Relaxed structures: Sr2Zn3O5

One point defect at a time was put into Sr2Zn3O5: O vacancy (site 2 of 3); O vacancy (site 3 of 3); Zn vacancy (4-fold site). The perfect cell has 50 atoms. Its lattice was held, and the atoms relaxed.

Sr2Zn3O5 (Immm), relaxed in r2SCAN:
{"group": "Immm", "cell": {"a": 3.361, "b": 4.2, "c": 18.298}, "sites": [["O", "2d", 0, 0.5, 0], ["O", "4i", 0, 0, 0.1061], ["O", "4j", 0, 0.5, 0.2223], ["Sr", "4i", 0, 0, 0.3932], ["Zn", "2a", 0, 0, 0], ["Zn", "4i", 0, 0, 0.2146]]}

Sr2Zn3O5 (Immm), relaxed in r2SCAN+D3(BJ)-ATM:
{"group": "Immm", "cell": {"a": 3.346, "b": 4.188, "c": 18.271}, "sites": [["O", "2d", 0, 0.5, 0], ["O", "4i", 0, 0, 0.1061], ["O", "4j", 0, 0.5, 0.222], ["Sr", "4i", 0, 0, 0.3931], ["Zn", "2a", 0, 0, 0], ["Zn", "4i", 0, 0, 0.2145]]}

A neutral O vacancy (site 2 of 3) in Sr2Zn3O5 (Immm), 50-atom cell, relaxed in r2SCAN:
49
Lattice="6.7214 -4.2 0 3.3607 8.3999 0 -5.0411 -2.1 9.1488" pbc="T T T"
Zn 6.828 -0.008 0.002
O 3.353 1.934 0.039
O 6.721 2.1 0.008
Zn 6.615 4.208 0.002
O 3.368 6.466 0.039
Zn 3.361 4.2 0.068
Sr 1.708 -1.997 1.942
O 6.709 -0.037 1.939
Sr 1.652 1.997 1.942
Sr 5.065 1.952 1.925
Sr 8.377 2.248 1.925
O 6.734 4.237 1.939
Sr 5.041 -2.1 1.965
O 0.003 0.043 2.005
O 3.358 -0.043 2.005
Zn 3.348 -4.195 3.92
O 0.014 -2.211 3.934
Zn -0.002 0.026 3.95
Zn 3.363 -0.026 3.95
O 3.346 2.211 3.934
Zn 0.013 4.195 3.92
O 6.721 2.1 4.014
Zn 3.361 4.2 3.993
O 3.372 -2.124 4.108
O -0.012 2.124 4.108
O -1.656 -0.033 5.067
O 1.68 0 5.075
O 5.017 0.033 5.067
O 1.666 4.194 5.111
O 5.055 4.206 5.111
Zn 1.686 -2.112 5.229
Zn 1.674 2.112 5.229
Zn 5.046 2.112 5.186
Zn 1.676 6.288 5.186
Zn 5.041 -2.1 5.262
O -1.668 -2.107 7.141
O 5.028 2.107 7.141
Sr 3.378 -4.22 7.194
O 1.674 -2.1 7.21
Sr -0.007 -0.026 7.23
Sr 3.367 0.026 7.23
O -1.68 2.1 7.235
O 1.687 2.1 7.21
Sr -0.017 4.22 7.194
Sr 3.361 4.2 7.216
Zn 1.687 -6.255 9.125
O -1.685 -4.152 9.141
O 1.685 -4.248 9.141
Zn -1.687 -2.145 9.125

A neutral O vacancy (site 2 of 3) in Sr2Zn3O5 (Immm), 50-atom cell, relaxed in PBEsol:
49
Lattice="6.6771 -4.1933 0 3.3385 8.3866 0 -5.0078 -2.0967 9.1177" pbc="T T T"
Zn 6.79 -0.009 0
O 6.677 2.097 0.007
Zn 6.564 4.202 0
O 3.329 1.978 0.056
Zn 3.339 4.193 0.061
O 3.348 6.408 0.056
Sr 5.008 -2.097 1.947
Sr 1.703 -1.991 1.932
O 6.673 -0.034 1.932
Sr 5.039 1.947 1.917
Sr 1.635 1.991 1.932
Sr 8.315 2.247 1.917
O 6.681 4.227 1.932
O 0.001 0.036 1.988
O 3.338 -0.036 1.988
Zn 3.32 -4.188 3.907
O 0.013 -2.207 3.901
Zn -0.005 0.022 3.931
Zn 3.343 -0.022 3.931
O 3.325 2.207 3.901
Zn 0.018 4.188 3.907
O 6.677 2.097 3.996
Zn 3.339 4.193 3.97
O 3.347 -2.117 4.074
O -0.008 2.117 4.074
O -1.646 -0.033 5.062
O 1.669 0 5.065
O 4.985 0.033 5.062
O 1.658 4.19 5.115
O 5.019 4.197 5.115
Zn 1.672 -2.107 5.211
Zn 5.008 -2.097 5.239
Zn 1.666 2.107 5.211
Zn 5.01 2.107 5.175
Zn 1.667 6.28 5.175
O -1.654 -2.085 7.131
O 4.992 2.085 7.131
Sr 3.355 -4.205 7.175
O 1.663 -2.094 7.183
Sr -0.003 -0.017 7.208
Sr 3.342 0.017 7.208
O -1.669 2.097 7.201
O 1.676 2.094 7.183
Sr -0.016 4.205 7.175
Sr 3.339 4.193 7.199
Zn 1.68 -6.259 9.096
O 1.675 -4.238 9.109
O -1.675 -4.149 9.109
Zn -1.68 -2.128 9.096

A neutral O vacancy (site 2 of 3) in Sr2Zn3O5 (Immm), 50-atom cell, relaxed in r2SCAN+D3(BJ)-ATM:
49
Lattice="6.6911 -4.1875 0 3.3456 8.375 0 -5.0183 -2.0938 9.1355" pbc="T T T"
Zn 6.793 -0.008 0.001
O 3.338 1.937 0.039
O 6.691 2.094 0.006
Zn 6.589 4.195 0.001
O 3.353 6.438 0.039
Zn 3.346 4.188 0.076
Sr 1.7 -1.997 1.939
O 6.687 -0.033 1.938
Sr 1.645 1.997 1.939
Sr 5.043 1.956 1.924
Sr 8.34 2.231 1.924
O 6.696 4.22 1.938
Sr 5.018 -2.094 1.965
O 0 0.043 1.999
O 3.345 -0.043 1.999
Zn 3.333 -4.183 3.915
O 0.015 -2.198 3.925
Zn -0.003 0.024 3.941
Zn 3.349 -0.024 3.941
O 3.331 2.198 3.925
Zn 0.012 4.183 3.915
O 6.691 2.094 4.008
Zn 3.346 4.188 3.971
O 3.357 -2.117 4.097
O -0.011 2.117 4.097
O -1.65 -0.031 5.068
O 1.673 0 5.07
O 4.995 0.031 5.068
O 1.664 4.182 5.104
O 5.028 4.193 5.104
Zn 1.676 -2.104 5.221
Zn 1.669 2.104 5.221
Zn 5.022 2.105 5.182
Zn 1.669 6.27 5.182
Zn 5.018 -2.094 5.257
O -1.663 -2.101 7.135
O 5.008 2.101 7.135
Sr 3.361 -4.206 7.184
O 1.665 -2.093 7.196
Sr -0.007 -0.022 7.217
Sr 3.353 0.022 7.217
O -1.673 2.094 7.23
O 1.68 2.093 7.196
Sr -0.015 4.206 7.184
Sr 3.346 4.188 7.201
Zn 1.676 -6.238 9.113
O 1.676 -4.228 9.128
O -1.676 -4.147 9.128
Zn -1.676 -2.137 9.113

A neutral O vacancy (site 3 of 3) in Sr2Zn3O5 (Immm), 50-atom cell, relaxed in r2SCAN:
49
Lattice="6.7214 -4.2 0 3.3607 8.3999 0 -5.0411 -2.1 9.1488" pbc="T T T"
O 3.356 -2.083 0.006
O 6.721 -2.1 0.019
Zn 3.361 0 0.01
O 3.366 2.083 0.006
Zn 3.364 4.2 0.007
Zn 6.718 4.2 0.007
Sr 1.668 -2.056 1.93
Sr 5.054 2.056 1.93
O 3.35 4.243 1.915
O 6.732 4.156 1.915
Sr 5.032 -2.124 1.985
O 0.007 0.022 1.964
O 3.361 0 1.952
O 6.714 -0.022 1.964
Sr 1.689 2.124 1.985
Sr 1.68 6.3 1.969
Zn -0.034 0.022 3.944
Zn 3.361 0 3.936
Zn 0.034 4.178 3.944
Zn 3.113 -4.207 3.953
Zn 3.608 4.207 3.953
O -0.006 -2.06 4.071
O 3.349 -2.073 4.054
O 0 2.1 4.117
O 3.373 2.073 4.054
O 6.728 2.06 4.071
O -1.786 0.013 5.052
O 1.671 0.007 5.118
O 5.05 -0.007 5.118
O 1.786 4.187 5.052
Zn 1.675 -2.1 5.177
Zn 5.014 -2.117 5.233
Zn 1.707 2.117 5.233
Zn 5.047 2.1 5.177
Zn 1.68 6.3 5.211
O 1.688 -2.236 7.126
O 5.033 2.236 7.126
O -1.68 -2.1 7.201
Sr -3.32 -0.008 7.242
Sr 0.003 -0.015 7.182
Sr 3.361 0 7.184
O -1.669 2.108 7.239
O 1.669 2.092 7.239
Sr -0.003 4.215 7.182
Sr 3.32 4.208 7.242
Zn 1.676 -6.267 9.14
Zn 1.685 -2.133 9.14
O 1.678 -0.108 9.102
O -1.678 4.308 9.102

A neutral O vacancy (site 3 of 3) in Sr2Zn3O5 (Immm), 50-atom cell, relaxed in PBEsol:
49
Lattice="6.6771 -4.1933 0 3.3385 8.3866 0 -5.0078 -2.0967 9.1177" pbc="T T T"
O 3.334 -2.082 0.008
O 6.677 -2.097 0.024
Zn 3.339 0 0.012
O 3.343 2.082 0.008
Zn 3.341 4.198 0.006
Zn 6.675 4.188 0.006
Sr 1.659 -2.056 1.917
O 3.339 0 1.949
Sr 5.018 2.056 1.917
O 6.686 4.149 1.911
O 3.33 4.238 1.911
Sr 5.001 -2.121 1.971
O 0.005 0.016 1.956
O 6.672 -0.016 1.956
Sr 1.676 2.121 1.971
Sr 1.669 6.29 1.952
Zn 3.105 -4.201 3.935
Zn -0.031 0.019 3.929
Zn 3.339 0 3.923
Zn 0.031 4.174 3.929
Zn 3.572 4.201 3.935
O -0.004 -2.063 4.045
O 3.328 -2.078 4.031
O 3.349 2.078 4.031
O 6.681 2.063 4.045
O 0 2.097 4.089
O -1.772 0.011 5.045
O 1.772 4.182 5.045
O 1.66 0.002 5.111
O 5.017 -0.002 5.111
Zn 1.664 -2.11 5.162
Zn 4.984 -2.112 5.219
Zn 1.693 2.112 5.219
Zn 5.013 2.11 5.162
Zn 1.669 6.29 5.2
O 1.676 -2.241 7.103
O 5.001 2.241 7.103
O -1.669 -2.097 7.18
Sr -3.297 -0.006 7.229
Sr 0.002 -0.017 7.163
Sr 3.339 0 7.162
O -1.657 2.106 7.212
O 1.657 2.087 7.212
Sr -0.002 4.21 7.163
Sr 3.297 4.199 7.229
Zn 1.665 -6.259 9.108
Zn 1.673 -2.127 9.108
O 1.668 -0.102 9.068
O -1.668 4.296 9.068

A neutral O vacancy (site 3 of 3) in Sr2Zn3O5 (Immm), 50-atom cell, relaxed in r2SCAN+D3(BJ)-ATM:
49
Lattice="6.6911 -4.1875 0 3.3456 8.375 0 -5.0183 -2.0938 9.1355" pbc="T T T"
O 3.34 -2.077 0.006
O 6.691 -2.094 0.017
Zn 3.346 0 0.009
O 3.351 2.077 0.006
Zn 3.35 4.187 0.009
Zn 6.686 4.188 0.009
Sr 1.66 -2.049 1.929
O 3.346 0 1.949
Sr 5.031 2.049 1.929
O 6.701 4.146 1.915
O 3.336 4.229 1.915
Sr 5.009 -2.117 1.984
O 0.008 0.023 1.96
O 6.683 -0.023 1.96
Sr 1.682 2.117 1.984
Sr 1.673 6.281 1.968
Zn -0.035 0.022 3.937
Zn 3.346 0 3.929
Zn 0.035 4.165 3.937
Zn 3.092 -4.194 3.95
O 3.335 -2.066 4.043
O 3.356 2.066 4.043
Zn 3.599 4.194 3.95
O -0.007 -2.052 4.059
O 0 2.094 4.107
O 6.698 2.052 4.059
O -1.78 0.013 5.049
O 1.78 4.175 5.049
O 1.664 0.006 5.114
O 5.027 -0.006 5.114
Zn 1.667 -2.099 5.169
Zn 4.991 -2.109 5.227
Zn 1.7 2.109 5.227
Zn 5.024 2.1 5.169
Zn 1.673 6.281 5.204
O 1.681 -2.226 7.115
O 5.01 2.226 7.115
O -1.673 -2.094 7.189
Sr -3.305 -0.008 7.228
Sr 0.004 -0.015 7.171
Sr 3.346 0 7.174
O -1.661 2.102 7.229
O 1.661 2.086 7.229
Sr -0.004 4.202 7.171
Sr 3.305 4.195 7.228
Zn 1.668 -6.248 9.126
Zn 1.678 -2.127 9.126
O 1.671 -0.106 9.09
O -1.671 4.294 9.09

A neutral Zn vacancy (4-fold site) in Sr2Zn3O5 (Immm), 50-atom cell, relaxed in r2SCAN:
{"group": "C2/m", "cell": {"a": 10.922, "b": 18.298, "c": 7.926, "beta": 125.39}, "sites": [["O", "2c", 0, 0, 0.5], ["O", "4g", 0, 0.1123, 0], ["O", "4h", 0, 0.2185, 0.5], ["O", "4i", 0.0959, 0.5, 0.8967], ["O", "4i", 0.2289, 0, 0.3431], ["O", "8j", 0.0931, 0.3912, 0.3902], ["O", "8j", 0.1015, 0.2779, 0.9006], ["O", "8j", 0.2029, 0.1043, 0.8033], ["O", "8j", 0.2039, 0.2234, 0.3041], ["Sr", "4g", 0, 0.3916, 0], ["Sr", "8j", 0.0946, 0.1035, 0.3828], ["Sr", "8j", 0.211, 0.3959, 0.8068], ["Zn", "4g", 0, 0.2156, 0], ["Zn", "4i", 0.0904, 0.5, 0.3867], ["Zn", "4i", 0.2013, 0, 0.794], ["Zn", "8j", 0.0983, 0.2848, 0.4003], ["Zn", "8j", 0.1992, 0.2134, 0.7982]]}

A neutral Zn vacancy (4-fold site) in Sr2Zn3O5 (Immm), 50-atom cell, relaxed in PBEsol:
{"group": "C2/m", "cell": {"a": 10.858, "b": 18.235, "c": 7.885, "beta": 125.15}, "sites": [["O", "2c", 0, 0, 0.5], ["O", "4g", 0, 0.1115, 0], ["O", "4h", 0, 0.2178, 0.5], ["O", "4i", 0.0957, 0.5, 0.8966], ["O", "4i", 0.2277, 0, 0.3414], ["O", "8j", 0.0933, 0.3913, 0.3901], ["O", "8j", 0.1015, 0.2784, 0.9008], ["O", "8j", 0.203, 0.1042, 0.8044], ["O", "8j", 0.204, 0.2226, 0.3042], ["Sr", "4g", 0, 0.3918, 0], ["Sr", "8j", 0.0937, 0.1032, 0.3816], ["Sr", "8j", 0.2107, 0.3963, 0.8068], ["Zn", "4g", 0, 0.215, 0], ["Zn", "4i", 0.0912, 0.5, 0.3874], ["Zn", "4i", 0.2024, 0, 0.7935], ["Zn", "8j", 0.0983, 0.2849, 0.4001], ["Zn", "8j", 0.1994, 0.2132, 0.7982]]}

A neutral Zn vacancy (4-fold site) in Sr2Zn3O5 (Immm), 50-atom cell, relaxed in r2SCAN+D3(BJ)-ATM:
{"group": "C2/m", "cell": {"a": 10.875, "b": 18.271, "c": 7.893, "beta": 125.31}, "sites": [["O", "2c", 0, 0, 0.5], ["O", "4g", 0, 0.112, 0], ["O", "4h", 0, 0.2184, 0.5], ["O", "4i", 0.0963, 0.5, 0.8974], ["O", "4i", 0.2286, 0, 0.3425], ["O", "8j", 0.0931, 0.3913, 0.3903], ["O", "8j", 0.1015, 0.2782, 0.9006], ["O", "8j", 0.2029, 0.1043, 0.8027], ["O", "8j", 0.2038, 0.2231, 0.304], ["Sr", "4g", 0, 0.3915, 0], ["Sr", "8j", 0.0947, 0.1035, 0.3832], ["Sr", "8j", 0.211, 0.3959, 0.8069], ["Zn", "4g", 0, 0.2155, 0], ["Zn", "4i", 0.0903, 0.5, 0.3868], ["Zn", "4i", 0.2015, 0, 0.7941], ["Zn", "8j", 0.0983, 0.2849, 0.4003], ["Zn", "8j", 0.1992, 0.2133, 0.7982]]}
